Relaxed structures from a DFT study of Gd on Zr's site in HfZrO4 (Cmmm)

They can include metastable forms and reference structures, such as a clean host or a free molecule. Learned potentials proposed many of the starting structures, and made any amorphous part.

A periodic cell (GdHf12O48Zr11, charge -1), relaxed in r2SCAN:
72
Lattice="6.855 -6.8707 0 -6.855 -6.8707 0 0 0 -9.7154" pbc="T T T"
Hf 3.43 -10.279 -9.714
O 0.028 -12.417 -8.098
Zr 0.004 -10.304 -8.097
O -3.416 -9.088 -8.096
O 3.435 -8.947 -8.095
O -0.016 -8.19 -8.095
Gd -3.431 -6.865 -8.097
Zr 3.427 -6.866 -8.098
O -0.012 -5.546 -8.098
O 3.426 -4.786 -8.099
O -3.428 -4.64 -8.097
Zr 0.004 -3.433 -8.096
O 0.019 -1.319 -8.094
O -1.339 -10.32 -6.477
O 1.346 -10.286 -6.475
Hf 3.431 -10.281 -6.479
Hf -6.853 -6.868 -6.466
Hf -0.001 -6.868 -6.466
O 2.087 -6.868 -6.475
O 4.771 -6.863 -6.475
Hf 3.432 -3.452 -6.481
O -1.339 -3.421 -6.476
O 1.347 -3.442 -6.476
O -4.833 -6.872 -6.334
O -2.02 -6.864 -6.338
Zr 0.003 -10.303 -4.856
O -3.421 -8.998 -4.859
Zr 3.43 -6.866 -4.857
O -3.427 -4.737 -4.861
Zr 0.002 -3.432 -4.856
O -0.036 -12.407 -4.848
O 3.431 -8.968 -4.839
O 0.039 -8.197 -4.846
Zr -3.424 -6.866 -4.844
O 0.044 -5.536 -4.848
O 3.428 -4.765 -4.842
O -0.041 -1.327 -4.846
Hf -0.004 -13.736 -3.239
Hf -3.424 -10.298 -3.238
O -1.342 -10.286 -3.239
O 1.348 -10.323 -3.238
O -4.794 -6.868 -3.238
O -2.057 -6.862 -3.237
Hf 0.009 -6.865 -3.238
O 2.088 -6.866 -3.238
O 4.771 -6.862 -3.239
O -1.343 -3.455 -3.239
Hf -3.425 -3.438 -3.238
O 1.349 -3.41 -3.239
O -0.037 -12.408 -1.628
Zr 0.002 -10.302 -1.622
O -3.421 -8.994 -1.621
O 3.432 -8.967 -1.639
O 0.04 -8.198 -1.632
Zr -3.425 -6.864 -1.631
Zr 3.43 -6.866 -1.621
O 0.044 -5.536 -1.627
O 3.428 -4.765 -1.632
O -3.427 -4.737 -1.614
Zr 0.002 -3.433 -1.622
O -0.043 -1.328 -1.633
O -4.832 -6.88 -0.144
O -2.019 -6.868 -0.139
O -1.339 -10.315 -0.001
O 1.346 -10.285 -0.002
Hf -6.852 -6.871 -0.013
Hf -0.001 -6.87 -0.012
O 2.087 -6.872 -0.003
O 4.771 -6.867 -0.002
O -1.339 -3.42 -0.001
O 1.345 -3.435 -0.002
Hf 3.431 -3.447 0

A periodic cell (GdHf12O48Zr11, charge +1), relaxed in r2SCAN:
72
Lattice="6.855 -6.8707 0 -6.855 -6.8707 0 0 0 -9.7154" pbc="T T T"
O -1.411 -10.26 -9.7
O 1.309 -10.236 -9.702
Hf 3.387 -10.187 -9.709
O 2.141 -6.805 -9.685
Hf -0.065 -0.079 -9.693
O -4.671 -7.361 -9.616
O -4.052 -8.507 -8.864
O 0.062 -12.439 -8.127
Zr -0.031 -10.32 -8.097
O 3.425 -8.87 -8.072
O -0.016 -8.191 -8.091
Zr 3.485 -6.801 -8.067
O -0.149 -5.586 -8.064
O -3.498 -4.571 -8.112
O 3.431 -4.605 -8.101
Zr -0.037 -3.462 -8.105
O -0.041 -1.351 -8.065
Gd -3.043 -6.65 -8.025
O -1.414 -10.261 -6.489
O 1.307 -10.274 -6.475
Hf 3.387 -10.243 -6.467
Hf -6.754 -6.875 -6.464
O 2.158 -6.804 -6.463
O 4.824 -6.8 -6.466
O -1.379 -3.438 -6.469
O 1.342 -3.437 -6.497
O -4.729 -6.881 -6.446
Hf 0.088 -6.901 -6.434
Hf 3.385 -3.611 -6.302
O -1.939 -6.954 -6.201
O -3.469 -9.025 -4.873
Zr -3.468 -6.88 -4.851
O -3.463 -4.752 -4.885
Zr -0.037 -3.443 -4.856
O 0.022 -12.418 -4.849
Zr -0.02 -10.312 -4.844
O 3.423 -8.991 -4.804
O 0.11 -8.22 -4.825
Zr 3.521 -6.947 -4.836
O 0.082 -5.543 -4.847
O 3.425 -4.806 -4.796
O 0 -1.32 -4.835
O 2.136 -6.859 -3.254
Hf -3.465 -10.264 -3.214
O -1.368 -10.322 -3.226
O 1.317 -10.349 -3.228
Hf -6.813 -6.866 -3.212
O -4.755 -6.872 -3.205
O -2.034 -6.878 -3.242
Hf 0.062 -6.872 -3.243
O 4.813 -6.827 -3.201
Hf -3.469 -3.512 -3.224
O -1.387 -3.5 -3.249
O 1.318 -3.419 -3.239
O -3.427 -8.975 -1.681
O 3.414 -8.961 -1.67
Zr -3.305 -6.864 -1.68
Zr -0.023 -10.308 -1.608
O 0.096 -8.21 -1.63
Zr 3.416 -6.882 -1.637
O 0.06 -5.561 -1.643
O 3.396 -4.748 -1.643
Zr -0.047 -3.47 -1.629
O -0.018 -1.345 -1.622
O 0.115 -12.447 -1.529
O -3.501 -4.762 -1.542
O -1.938 -6.856 -0.205
Hf 3.354 -3.466 -0.099
Hf 0.076 -6.886 -0.015
O 4.794 -6.854 -0.006
O 1.275 -3.592 -0.02
O -1.39 -3.402 -0.003

A periodic cell (GdHf24O96Zr23, charge -1), relaxed in r2SCAN:
144
Lattice="-13.71 0 0 -6.855 -6.8707 9.7154 -6.855 6.8707 9.7154" pbc="T T T"
O -4.766 -0.001 0.001
O -2.09 0 0.002
Gd -10.286 0.001 1.619
Zr -3.429 0 1.619
O -15.799 0 3.237
O -4.766 0 3.237
Hf -13.706 -0.001 3.252
Hf -6.86 0 3.252
O -11.687 -0.002 3.395
O -8.878 0.001 3.393
Zr -13.715 -3.433 4.859
Zr -6.849 -3.433 4.859
O -10.282 -2.13 4.866
O -3.427 -2.112 4.853
O -13.749 -1.33 4.876
O -6.818 -1.329 4.876
Zr -10.282 0 4.884
Zr -3.427 0 4.854
O -13.747 1.329 4.876
O -6.817 1.329 4.876
O -10.282 2.13 4.865
O -3.427 2.112 4.853
Zr -13.715 3.433 4.859
Zr -6.849 3.433 4.859
Hf -17.137 -3.436 6.477
O -15.056 -3.444 6.481
O -12.364 -3.428 6.473
Hf -10.282 -3.435 6.477
O -8.201 -3.428 6.473
O -5.508 -3.444 6.48
O -15.794 0 6.477
Hf -13.714 0 6.485
O -11.64 0 6.523
O -8.925 0 6.523
Hf -6.85 0 6.485
O -4.771 0 6.477
Hf -17.137 3.436 6.477
O -15.056 3.442 6.48
O -12.363 3.427 6.473
Hf -10.282 3.435 6.477
O -8.201 3.427 6.473
O -5.509 3.443 6.481
O -13.672 -5.542 8.078
O -6.892 -5.542 8.078
O -10.282 -4.759 8.101
O -17.137 -4.741 8.089
Zr -13.704 -3.438 8.095
Zr -6.86 -3.438 8.095
O -17.137 -2.099 8.074
O -10.282 -2.114 8.104
O -13.714 -1.326 8.103
O -6.85 -1.325 8.103
Zr -17.137 0.001 8.091
Zr -10.282 0 8.113
O -13.714 1.325 8.103
O -6.85 1.325 8.103
O -17.137 2.099 8.076
O -10.282 2.114 8.104
Zr -13.704 3.438 8.095
Zr -6.86 3.438 8.095
O -17.136 4.741 8.088
O -10.282 4.759 8.101
O -13.672 5.542 8.078
O -6.894 5.542 8.077
O -19.224 -3.423 9.708
Hf -17.137 -3.414 9.716
O -15.05 -3.424 9.708
O -12.363 -3.438 9.721
Hf -10.282 -3.438 9.716
O -8.201 -3.439 9.721
Hf -20.56 -0.001 9.717
O -18.484 0 9.71
O -15.79 0 9.711
Hf -13.714 -0.001 9.717
O -11.634 0 9.727
O -8.931 0 9.727
O -19.224 3.426 9.708
Hf -17.137 3.416 9.716
O -15.05 3.424 9.707
O -12.363 3.438 9.721
Hf -10.282 3.438 9.716
O -8.201 3.438 9.721
O -20.535 -5.55 11.334
O -13.736 -5.55 11.335
O -10.283 -4.758 11.334
O -17.138 -4.641 11.335
Zr -20.556 -3.439 11.335
Zr -13.717 -3.439 11.335
O -17.137 -2.076 11.335
O -10.282 -2.113 11.335
O -20.559 -1.324 11.335
O -13.715 -1.324 11.335
Zr -17.137 0.001 11.335
Zr -10.282 0 11.335
O -20.559 1.323 11.334
O -13.716 1.323 11.334
O -17.138 2.077 11.335
O -10.282 2.113 11.334
Zr -20.557 3.438 11.334
Zr -13.718 3.438 11.334
O -17.135 4.642 11.335
O -10.282 4.758 11.335
O -20.539 5.549 11.335
O -13.737 5.55 11.335
O -21.911 -3.439 12.948
O -12.363 -3.438 12.948
O -22.641 0 12.942
O -11.634 0 12.942
O -21.911 3.438 12.948
O -12.363 3.438 12.948
O -19.224 -3.423 12.962
Hf -17.137 -3.414 12.953
O -15.05 -3.425 12.961
Hf -10.282 -3.438 12.953
Hf -20.56 0 12.952
O -18.484 0 12.959
O -15.79 0 12.959
Hf -13.714 0 12.952
O -19.224 3.425 12.961
Hf -17.137 3.415 12.953
O -15.05 3.423 12.962
Hf -10.282 3.437 12.953
O -17.137 -2.099 14.595
O -10.282 -2.115 14.566
O -20.56 -1.325 14.567
O -13.714 -1.325 14.567
Zr -17.137 0 14.579
Zr -10.282 0 14.557
O -20.56 1.325 14.566
O -13.714 1.325 14.566
O -17.137 2.1 14.594
O -10.282 2.114 14.566
O -22.635 0 16.146
O -11.64 0 16.146
Hf -20.56 0 16.185
O -18.481 0 16.193
O -15.794 0.001 16.193
Hf -13.714 0 16.185
Zr -23.992 0 17.785
Zr -17.137 0 17.816
O -25.398 -0.004 19.274
O -22.588 0 19.277
Hf -20.571 0 19.417
Hf -13.706 -0.001 19.417

A periodic cell (GdHf24O96Zr23, charge +1), relaxed in r2SCAN:
144
Lattice="-13.71 0 0 -6.855 -6.8707 9.7154 -6.855 6.8707 9.7154" pbc="T T T"
O -4.714 0.004 0.023
Zr -3.357 -0.021 1.647
Gd -9.89 0.205 1.684
O -15.732 -0.007 3.244
Hf -13.6 -0.015 3.239
O -4.714 -0.016 3.224
O -11.57 -0.031 3.286
Hf -6.773 -0.021 3.276
O -8.796 -0.092 3.516
O -10.298 2.123 4.831
O -3.421 2.093 4.814
Zr -6.849 3.419 4.845
Zr -13.726 -3.429 4.858
Zr -6.849 -3.435 4.861
O -10.303 -2.157 4.891
O -17.126 -2.132 4.864
O -13.691 -1.327 4.872
O -6.752 -1.349 4.886
Zr -17.084 -0.02 4.857
Zr -10.308 -0.007 4.892
O -13.67 1.316 4.854
O -6.785 1.317 4.872
Zr -13.709 3.424 4.853
Hf -17.152 3.433 6.397
O -8.221 3.402 6.442
Hf -17.14 -3.469 6.472
O -15.056 -3.468 6.483
O -8.194 -3.45 6.496
O -5.506 -3.467 6.469
O -12.355 -3.424 6.476
O -15.768 0.014 6.479
Hf -13.694 0.008 6.485
O -11.621 -0.006 6.534
O -8.917 -0.027 6.516
Hf -6.837 -0.016 6.482
O -4.744 0.01 6.469
O -15.061 3.43 6.456
O -12.372 3.42 6.483
Hf -10.297 3.394 6.481
O -5.522 3.431 6.466
Hf -10.279 -3.398 6.569
O -17.129 -2.089 8.047
O -17.148 2.121 8.031
O -17.123 4.755 7.97
O -13.615 -5.541 8.067
O -17.19 -4.766 8.14
O -10.275 -4.77 8.118
Zr -6.831 -3.457 8.104
Zr -13.692 -3.437 8.095
O -10.28 -2.114 8.146
O -13.708 -1.319 8.104
O -6.814 -1.346 8.104
Zr -17.13 -0.003 8.075
Zr -10.252 0.011 8.115
O -13.716 1.336 8.105
O -6.872 1.295 8.09
O -10.28 2.111 8.11
Zr -13.734 3.448 8.087
Zr -6.902 3.397 8.071
O -10.281 4.751 8.088
O -13.632 5.549 8.064
O -6.852 5.518 8.078
O -6.709 -5.598 8.159
Hf -17.199 3.413 9.562
O -12.364 -3.467 9.737
Hf -10.276 -3.458 9.747
O -8.188 -3.473 9.714
O -19.209 -3.377 9.713
O -15.06 -3.417 9.694
Hf -17.139 -3.326 9.707
Hf -20.546 -0.019 9.715
Hf -13.699 0.006 9.715
O -11.623 0.007 9.726
O -8.912 -0.006 9.727
O -18.462 0.057 9.711
O -15.79 0.061 9.711
O -19.271 3.294 9.654
O -12.392 3.445 9.72
Hf -10.303 3.44 9.721
O -8.22 3.444 9.72
O -15.114 3.512 9.718
O -8.896 6.836 9.703
Hf -6.901 6.786 9.728
O -18.367 6.381 9.79
O -17.753 5.243 10.539
O -20.461 -5.585 11.293
O -13.847 -5.575 11.35
O -10.255 -4.783 11.332
O -17.173 -4.576 11.312
Zr -20.549 -3.455 11.33
Zr -13.733 -3.432 11.33
O -10.273 -2.118 11.33
O -17.124 -1.994 11.34
O -20.533 -1.336 11.335
O -13.726 -1.32 11.335
Zr -10.265 0.001 11.319
Zr -17.126 0.093 11.323
O -20.554 1.306 11.338
O -13.727 1.336 11.335
O -10.286 2.11 11.33
O -17.138 2.303 11.326
Zr -20.561 3.403 11.316
Zr -13.741 3.441 11.327
O -10.277 4.752 11.339
O -20.571 5.513 11.348
O -13.748 5.562 11.328
O -21.901 -3.46 12.937
O -12.367 -3.463 12.924
Hf -10.277 -3.453 12.928
O -22.625 -0.001 12.94
Hf -20.543 -0.012 12.95
O -11.622 0.007 12.932
O -15.781 0.077 12.949
O -21.907 3.412 12.947
O -12.383 3.433 12.939
Hf -10.285 3.426 12.95
O -19.195 3.462 12.948
O -15.113 3.508 12.948
O -19.216 -3.409 12.955
Hf -17.15 -3.366 12.952
O -15.068 -3.422 12.956
Hf -13.698 0.003 12.952
O -18.447 0.075 12.963
Hf -17.162 3.275 13.159
O -10.284 -2.116 14.524
Zr -10.281 -0.004 14.523
O -17.134 -2.104 14.602
O -20.526 -1.327 14.565
O -13.703 -1.323 14.567
Zr -17.086 -0.062 14.582
O -20.529 1.328 14.559
O -13.704 1.323 14.572
O -10.282 2.102 14.562
O -17.125 2.074 14.667
O -22.601 0.006 16.139
Hf -20.503 0.008 16.17
O -18.439 -0.006 16.18
O -15.753 0.013 16.211
Hf -13.662 -0.012 16.195
O -11.595 -0.002 16.153
Zr -23.871 -0.009 17.715
Zr -17.129 -0.016 17.802
O -22.506 0.021 19.196
Hf -20.484 -0.001 19.4

A periodic cell (GdHf12O48Zr11, charge +1), relaxed in HSE06:
72
Lattice="6.855 -6.8707 0 -6.855 -6.8707 0 0 0 -9.7154" pbc="T T T"
O -1.401 -10.261 -9.7
O 1.294 -10.235 -9.701
Hf 3.384 -10.184 -9.709
O 2.157 -6.806 -9.688
Hf -0.068 -0.076 -9.693
O -4.66 -7.373 -9.61
O -4.067 -8.492 -8.863
O 0.061 -12.433 -8.124
Zr -0.033 -10.32 -8.097
O 3.425 -8.86 -8.072
O -0.026 -8.197 -8.089
Zr 3.487 -6.806 -8.068
O -0.157 -5.581 -8.067
O -3.501 -4.566 -8.109
O 3.434 -4.611 -8.105
Zr -0.045 -3.46 -8.104
O -0.052 -1.357 -8.067
Gd -3.03 -6.649 -8.026
O -1.407 -10.258 -6.49
O 1.292 -10.275 -6.475
Hf 3.384 -10.236 -6.465
Hf -6.755 -6.878 -6.462
O 2.17 -6.803 -6.47
O 4.808 -6.8 -6.466
O -1.367 -3.442 -6.465
O 1.331 -3.437 -6.503
O -4.725 -6.885 -6.417
Hf 0.09 -6.901 -6.433
Hf 3.383 -3.61 -6.312
O -1.942 -6.957 -6.181
O -3.471 -9.022 -4.879
O -3.463 -4.756 -4.883
Zr -0.035 -3.442 -4.855
O 0.015 -12.411 -4.848
Zr -0.021 -10.312 -4.845
O 3.423 -8.977 -4.805
O 0.12 -8.226 -4.824
Zr -3.467 -6.882 -4.845
Zr 3.518 -6.941 -4.838
O 0.088 -5.535 -4.847
O 3.426 -4.808 -4.811
O -0.006 -1.329 -4.833
O 2.149 -6.856 -3.25
O 1.306 -10.351 -3.228
Hf -3.463 -10.268 -3.222
O -1.355 -10.319 -3.228
Hf -6.812 -6.865 -3.212
O -4.741 -6.873 -3.203
O -2.048 -6.878 -3.232
Hf 0.059 -6.87 -3.243
O 4.8 -6.832 -3.206
Hf -3.468 -3.511 -3.223
O -1.373 -3.499 -3.246
O 1.308 -3.42 -3.24
O -3.421 -8.976 -1.689
O 3.414 -8.952 -1.667
Zr -3.302 -6.872 -1.678
Zr -0.022 -10.31 -1.609
O 0.104 -8.219 -1.634
Zr 3.42 -6.879 -1.64
O 0.069 -5.554 -1.643
O 3.399 -4.753 -1.642
Zr -0.042 -3.471 -1.628
O -0.017 -1.352 -1.619
O 0.106 -12.441 -1.533
O -3.501 -4.772 -1.542
O -1.935 -6.863 -0.224
Hf 3.351 -3.466 -0.103
Hf 0.085 -6.888 -0.018
O 4.784 -6.849 -0.006
O 1.263 -3.587 -0.015
O -1.379 -3.403 -0.006

A periodic cell (GdHf12O48Zr11, charge -1), relaxed in HSE06:
72
Lattice="6.855 -6.8707 0 -6.855 -6.8707 0 0 0 -9.7154" pbc="T T T"
O 0.026 -12.411 -8.098
Zr 0.004 -10.304 -8.096
O -3.42 -9.111 -8.095
O 3.433 -8.933 -8.095
O -0.018 -8.195 -8.095
Gd -3.43 -6.867 -8.095
Zr 3.427 -6.864 -8.096
O -0.015 -5.54 -8.097
O 3.427 -4.796 -8.097
O -3.428 -4.622 -8.097
Zr 0.003 -3.433 -8.097
O 0.019 -1.324 -8.096
Hf -0.001 -13.738 -6.463
O -1.326 -10.321 -6.476
O 1.332 -10.285 -6.475
Hf 3.43 -10.272 -6.477
Hf 0.005 -6.867 -6.462
O 2.102 -6.868 -6.473
O 4.757 -6.864 -6.474
Hf 3.43 -3.46 -6.475
O -1.326 -3.418 -6.475
O 1.332 -3.444 -6.476
O -4.835 -6.87 -6.312
O -2.017 -6.864 -6.316
Zr 0.003 -10.303 -4.855
O -3.421 -8.993 -4.86
Zr 3.43 -6.867 -4.854
O -3.426 -4.74 -4.861
Zr 0.004 -3.431 -4.855
O -0.041 -12.399 -4.846
O 3.432 -8.959 -4.838
O 0.045 -8.206 -4.846
Zr -3.425 -6.867 -4.844
O 0.049 -5.527 -4.846
O 3.429 -4.776 -4.84
O -0.046 -1.335 -4.845
Hf -0.002 -13.737 -3.239
Hf -3.426 -10.299 -3.241
O -1.331 -10.285 -3.239
O 1.337 -10.324 -3.239
O -4.781 -6.867 -3.239
O -2.068 -6.863 -3.24
Hf 0.009 -6.866 -3.24
O 2.1 -6.867 -3.238
O 4.76 -6.863 -3.239
O -1.331 -3.456 -3.239
Hf -3.424 -3.434 -3.239
O 1.336 -3.41 -3.238
O -0.041 -12.399 -1.63
Zr 0.003 -10.302 -1.623
O -3.421 -8.995 -1.619
O 3.432 -8.959 -1.639
O 0.046 -8.206 -1.633
Zr -3.425 -6.867 -1.635
Zr 3.43 -6.867 -1.624
O 0.049 -5.528 -1.63
O 3.429 -4.774 -1.637
O -3.426 -4.74 -1.615
Zr 0.003 -3.432 -1.622
O -0.046 -1.335 -1.633
O -4.834 -6.875 -0.165
O -2.018 -6.867 -0.161
O -1.326 -10.318 -0.002
O 1.333 -10.284 -0.002
Hf 3.43 -10.27 0
Hf 0.004 -6.868 -0.014
O 2.103 -6.87 -0.004
O 4.756 -6.866 -0.003
Hf 6.853 -6.869 -0.016
Hf 3.431 -3.457 -0.001
O -1.327 -3.417 -0.002
O 1.333 -3.441 -0.002

A periodic cell (GdHf12O48Zr11, net moment 1 μB), relaxed in HSE06:
72
Lattice="6.855 -6.8707 0 -6.855 -6.8707 0 0 0 -9.7154" pbc="T T T"
O -1.318 -10.34 -9.712
Hf 3.44 -10.259 -9.707
Hf 3.44 -3.474 -9.707
O -1.318 -3.395 -9.712
O 0.037 -12.418 -8.093
Zr 0.009 -10.309 -8.094
O -3.387 -9.088 -8.108
O 3.436 -8.935 -8.089
O -0.021 -8.191 -8.118
Gd -3.575 -6.867 -8.072
Zr 3.474 -6.867 -8.07
O -0.021 -5.543 -8.118
O 3.436 -4.799 -8.089
O -3.388 -4.646 -8.108
Zr 0.009 -3.425 -8.094
O 0.036 -1.316 -8.093
Hf -3.408 -10.322 -6.477
O -1.314 -10.316 -6.472
O 1.346 -10.291 -6.479
Hf 3.447 -10.283 -6.477
Hf -0.02 -6.867 -6.47
O 2.086 -6.867 -6.492
O -1.314 -3.418 -6.472
O 1.346 -3.442 -6.479
O -2.046 -6.867 -6.374
O 4.743 -6.867 -6.447
Hf 6.83 -6.867 -6.45
O -4.852 -6.867 -6.287
Zr 0.021 -10.301 -4.853
O -3.414 -8.988 -4.861
Zr -3.387 -6.867 -4.871
Zr 3.364 -6.867 -4.854
O -3.414 -4.746 -4.861
Zr 0.021 -3.433 -4.853
O -0.056 -12.395 -4.846
O 3.425 -8.965 -4.832
O 0.033 -8.196 -4.845
O 0.033 -5.538 -4.845
O 3.425 -4.769 -4.833
O -0.056 -1.339 -4.846
O -4.811 -6.867 -3.285
O 4.738 -6.867 -3.263
Hf 6.804 -6.867 -3.255
Hf -3.409 -10.295 -3.241
O -1.321 -10.272 -3.239
O 1.351 -10.331 -3.225
O -2.098 -6.867 -3.231
Hf -0.022 -6.867 -3.227
O 2.079 -6.867 -3.214
O -1.321 -3.462 -3.239
Hf -3.408 -3.439 -3.241
O 1.351 -3.402 -3.225
Zr -3.562 -6.867 -1.729
O -0.051 -12.404 -1.64
Zr 0.003 -10.311 -1.619
O -3.385 -8.96 -1.587
O 3.439 -8.962 -1.642
O 0.018 -8.197 -1.599
Zr 3.466 -6.867 -1.642
O 0.019 -5.537 -1.599
O -3.385 -4.775 -1.587
O 3.439 -4.772 -1.642
Zr 0.003 -3.423 -1.619
O -0.051 -1.33 -1.64
O -4.852 -6.867 -0.183
O -2.007 -6.867 -0.168
O 1.343 -10.287 -0.002
Hf 0.166 -6.867 -0.001
O 2.153 -6.867 -0.002
O 4.762 -6.867 -0.002
Hf 6.831 -6.867 -0.018
O 1.343 -3.447 -0.003

A periodic cell (GdHf12O48Zr11, charge +1), relaxed in DD-RSH-CAM:
72
Lattice="6.855 -6.8707 0 -6.855 -6.8707 0 0 0 -9.7154" pbc="T T T"
O -1.394 -10.262 -9.699
O 1.293 -10.243 -9.7
Hf 3.391 -10.185 -9.712
O 2.157 -6.814 -9.69
Hf -0.077 -0.078 -9.692
O -4.653 -7.373 -9.626
O -4.067 -8.473 -8.889
O 0.06 -12.436 -8.124
Zr -0.034 -10.32 -8.096
O 3.426 -8.86 -8.074
O -0.03 -8.196 -8.087
Zr 3.48 -6.812 -8.067
O -0.149 -5.582 -8.069
O -3.488 -4.559 -8.108
O 3.43 -4.603 -8.104
Zr -0.04 -3.459 -8.1
O -0.045 -1.357 -8.068
Gd -3.048 -6.646 -8.03
O -1.396 -10.271 -6.487
O 1.292 -10.276 -6.477
Hf 3.39 -10.235 -6.461
Hf -6.764 -6.877 -6.462
O 2.169 -6.809 -6.468
O 4.793 -6.807 -6.464
O -1.358 -3.438 -6.466
O 1.331 -3.441 -6.497
O -4.732 -6.879 -6.409
Hf 0.082 -6.899 -6.43
Hf 3.389 -3.616 -6.306
O -1.952 -6.944 -6.198
O -3.464 -9.026 -4.875
Zr -3.468 -6.88 -4.855
O -3.459 -4.75 -4.881
Zr -0.032 -3.441 -4.853
O 0.009 -12.415 -4.846
Zr -0.014 -10.313 -4.842
O 3.423 -8.979 -4.806
O 0.113 -8.224 -4.825
Zr 3.513 -6.946 -4.831
O 0.085 -5.537 -4.843
O 3.427 -4.814 -4.805
O -0.007 -1.327 -4.835
O 1.305 -10.353 -3.225
Hf -3.456 -10.269 -3.222
O -1.346 -10.319 -3.229
Hf -6.813 -6.868 -3.213
O -4.735 -6.871 -3.207
O -2.054 -6.878 -3.234
Hf 0.06 -6.872 -3.241
O 2.15 -6.859 -3.244
O 4.793 -6.839 -3.206
Hf -3.463 -3.51 -3.223
O -1.364 -3.495 -3.247
O 1.308 -3.419 -3.238
O -3.411 -8.978 -1.692
O 3.413 -8.954 -1.664
Zr -3.297 -6.873 -1.68
Zr -0.021 -10.308 -1.607
O 0.095 -8.217 -1.633
Zr 3.419 -6.882 -1.641
O 0.067 -5.556 -1.642
O 3.397 -4.751 -1.636
Zr -0.041 -3.471 -1.628
O -0.018 -1.349 -1.617
O 0.09 -12.444 -1.538
O -3.491 -4.766 -1.546
O -1.943 -6.853 -0.216
Hf 3.353 -3.463 -0.104
Hf 0.081 -6.889 -0.018
O 4.777 -6.854 -0.002
O 1.262 -3.576 -0.018
O -1.369 -3.403 -0.001

A periodic cell (GdHf12O48Zr11, charge -1), relaxed in DD-RSH-CAM:
72
Lattice="6.855 -6.8707 0 -6.855 -6.8707 0 0 0 -9.7154" pbc="T T T"
Hf 3.43 -10.269 -9.714
O 0.03 -12.412 -8.097
Zr 0.003 -10.303 -8.097
O -3.422 -9.111 -8.096
O 3.432 -8.933 -8.096
O -0.022 -8.193 -8.096
Gd -3.428 -6.866 -8.097
Zr 3.428 -6.866 -8.097
O -0.02 -5.541 -8.097
O 3.427 -4.801 -8.097
O -3.427 -4.621 -8.097
Zr 0.003 -3.432 -8.096
O 0.026 -1.322 -8.096
Hf -0.002 -13.738 -6.462
O -1.322 -10.32 -6.476
O 1.328 -10.285 -6.476
Hf 3.431 -10.27 -6.479
Hf 0.004 -6.867 -6.463
O 2.107 -6.868 -6.473
O 4.752 -6.865 -6.473
Hf 3.431 -3.463 -6.481
O -1.322 -3.417 -6.476
O 1.328 -3.445 -6.476
O -4.83 -6.869 -6.309
O -2.022 -6.865 -6.312
Zr 0.003 -10.303 -4.856
O -3.423 -8.998 -4.863
Zr 3.43 -6.866 -4.854
O -3.426 -4.736 -4.863
Zr 0.002 -3.432 -4.856
O -0.041 -12.401 -4.846
O 3.431 -8.961 -4.838
O 0.046 -8.203 -4.846
Zr -3.424 -6.866 -4.84
O 0.049 -5.531 -4.846
O 3.429 -4.772 -4.839
O -0.044 -1.333 -4.846
Hf -0.003 -13.737 -3.239
Hf -3.424 -10.296 -3.237
O -1.326 -10.283 -3.239
O 1.332 -10.323 -3.239
O -4.776 -6.868 -3.238
O -2.074 -6.865 -3.239
Hf 0.008 -6.866 -3.238
O 2.105 -6.867 -3.239
O 4.755 -6.864 -3.239
O -1.326 -3.455 -3.239
Hf -3.425 -3.439 -3.239
O 1.332 -3.409 -3.239
O -0.041 -12.402 -1.631
Zr 0.003 -10.303 -1.622
O -3.423 -8.997 -1.615
O 3.432 -8.96 -1.64
O 0.046 -8.204 -1.632
Zr -3.424 -6.866 -1.637
Zr 3.43 -6.866 -1.623
O 0.049 -5.53 -1.631
O 3.429 -4.773 -1.637
O -3.426 -4.736 -1.613
Zr 0.002 -3.432 -1.622
O -0.045 -1.333 -1.632
O -4.83 -6.872 -0.168
O -2.021 -6.866 -0.166
O -1.322 -10.318 -0.001
O 1.328 -10.284 -0.001
Hf 0.005 -6.868 -0.015
O 2.106 -6.87 -0.005
O 4.753 -6.867 -0.004
Hf 6.853 -6.868 -0.015
Hf 3.431 -3.462 0.001
O -1.322 -3.417 -0.001
O 1.328 -3.443 -0.001

A periodic cell (GdHf12O48Zr11, net moment 1 μB), relaxed in DD-RSH-CAM:
72
Lattice="6.855 -6.8707 0 -6.855 -6.8707 0 0 0 -9.7154" pbc="T T T"
O -1.314 -10.335 -9.713
Hf 3.44 -10.261 -9.709
Hf 3.44 -3.473 -9.709
O -1.314 -3.399 -9.713
O 0.038 -12.42 -8.093
Zr 0.008 -10.307 -8.095
O -3.392 -9.099 -8.107
O 3.439 -8.933 -8.092
O -0.011 -8.188 -8.119
Gd -3.586 -6.867 -8.067
Zr 3.48 -6.867 -8.068
O -0.011 -5.546 -8.119
O 3.438 -4.801 -8.092
O -3.393 -4.634 -8.107
Zr 0.008 -3.427 -8.095
O 0.037 -1.314 -8.093
O -1.31 -10.317 -6.473
O 1.34 -10.29 -6.478
Hf 3.446 -10.277 -6.478
Hf -0.018 -6.867 -6.47
O 2.094 -6.867 -6.491
Hf 3.446 -3.457 -6.479
O -1.31 -3.418 -6.473
O 1.34 -3.443 -6.478
O -2.046 -6.867 -6.364
O 4.74 -6.867 -6.447
Hf 6.827 -6.867 -6.447
O -4.853 -6.867 -6.273
Zr 0.018 -10.299 -4.853
O -3.414 -8.992 -4.864
Zr -3.383 -6.867 -4.869
Zr 3.366 -6.867 -4.854
O -3.414 -4.742 -4.863
Zr 0.018 -3.434 -4.853
O -0.057 -12.397 -4.845
O 3.424 -8.966 -4.832
O 0.033 -8.192 -4.843
O 0.033 -5.542 -4.843
O 3.424 -4.768 -4.833
O -0.058 -1.337 -4.845
O -4.808 -6.867 -3.285
O 4.735 -6.867 -3.262
Hf 6.802 -6.867 -3.256
Hf -3.411 -10.294 -3.242
O -1.318 -10.273 -3.239
O 1.344 -10.329 -3.228
O -2.107 -6.867 -3.227
Hf -0.023 -6.867 -3.224
O 2.085 -6.867 -3.215
O -1.318 -3.461 -3.239
Hf -3.411 -3.44 -3.242
O 1.344 -3.405 -3.228
Zr -3.575 -6.867 -1.732
O -0.051 -12.405 -1.641
Zr 0.003 -10.308 -1.62
O -3.393 -8.961 -1.59
O 3.441 -8.963 -1.642
O 0.027 -8.194 -1.597
Zr 3.471 -6.867 -1.646
O 0.027 -5.54 -1.597
O -3.394 -4.773 -1.59
O 3.441 -4.77 -1.642
Zr 0.003 -3.426 -1.62
O -0.051 -1.329 -1.641
O -4.856 -6.867 -0.191
O -2.003 -6.867 -0.168
O 1.338 -10.285 -0.003
Hf 0.188 -6.867 -0.001
O 2.166 -6.867 -0.003
O 4.76 -6.867 -0.004
Hf 6.828 -6.867 -0.019
O 1.338 -3.448 -0.003
